Relaxed structures: TaRh2Al

One point defect at a time was put into TaRh2Al: Al vacancy; Al-on-Rh antisite. The perfect cell has 32 atoms. Its lattice was held, and the atoms relaxed.

A neutral Al vacancy in TaRh2Al (I4/mmm), 32-atom cell, relaxed in r2SCAN (VASP):
{"group": "I4/mmm", "cell": {"a": 8.111, "c": 14.355}, "sites": [["Al", "2a", 0, 0, 0], ["Al", "4c", 0, 0.5, 0], ["Al", "8f", 0.25, 0.25, 0.25], ["Rh", "16n", 0, 0.2483, 0.37], ["Rh", "16n", 0, 0.2511, 0.1204], ["Ta", "4d", 0, 0.5, 0.25], ["Ta", "4e", 0, 0, 0.2439], ["Ta", "8h", 0.2334, 0.2334, 0.5]]}

A neutral Al vacancy in TaRh2Al (I4/mmm), 32-atom cell, relaxed in PBEsol (VASP):
{"group": "I4/mmm", "cell": {"a": 8.064, "c": 14.322}, "sites": [["Al", "2a", 0, 0, 0], ["Al", "4c", 0, 0.5, 0], ["Al", "8f", 0.25, 0.25, 0.25], ["Rh", "16n", 0, 0.2481, 0.3703], ["Rh", "16n", 0, 0.2511, 0.1204], ["Ta", "4d", 0, 0.5, 0.25], ["Ta", "4e", 0, 0, 0.2439], ["Ta", "8h", 0.2333, 0.2333, 0.5]]}

A neutral Al-on-Rh antisite in TaRh2Al (I4/mmm), 32-atom cell, relaxed in r2SCAN (VASP):
{"group": "I-4m2", "cell": {"a": 8.111, "c": 14.355}, "sites": [["Al", "2c", 0, 0.5, 0.25], ["Al", "8i", 0, 0.2471, 0.1223], ["Al", "8i", 0, 0.2523, 0.6249], ["Rh", "2a", 0, 0, 0], ["Rh", "2b", 0, 0, 0.5], ["Rh", "2d", 0, 0.5, 0.75], ["Rh", "4e", 0, 0, 0.248], ["Rh", "4f", 0, 0.5, 0.0059], ["Rh", "8g", 0.2489, 0.2489, 0.5], ["Rh", "8h", 0.2454, 0.2546, 0.25], ["Ta", "8i", 0, 0.2443, 0.3753], ["Ta", "8i", 0, 0.2533, 0.876]]}

A neutral Al-on-Rh antisite in TaRh2Al (I4/mmm), 32-atom cell, relaxed in PBEsol (VASP):
{"group": "I-4m2", "cell": {"a": 8.064, "c": 14.322}, "sites": [["Al", "2d", 0, 0.5, 0.75], ["Al", "8i", 0, 0.2468, 0.622], ["Al", "8i", 0, 0.2522, 0.125], ["Rh", "2a", 0, 0, 0], ["Rh", "2b", 0, 0, 0.5], ["Rh", "2c", 0, 0.5, 0.25], ["Rh", "4e", 0, 0, 0.2518], ["Rh", "4f", 0, 0.5, 0.5054], ["Rh", "8g", 0.2488, 0.2488, 0], ["Rh", "8h", 0.2458, 0.2542, 0.75], ["Ta", "8i", 0, 0.2443, 0.8753], ["Ta", "8i", 0, 0.2533, 0.376]]}
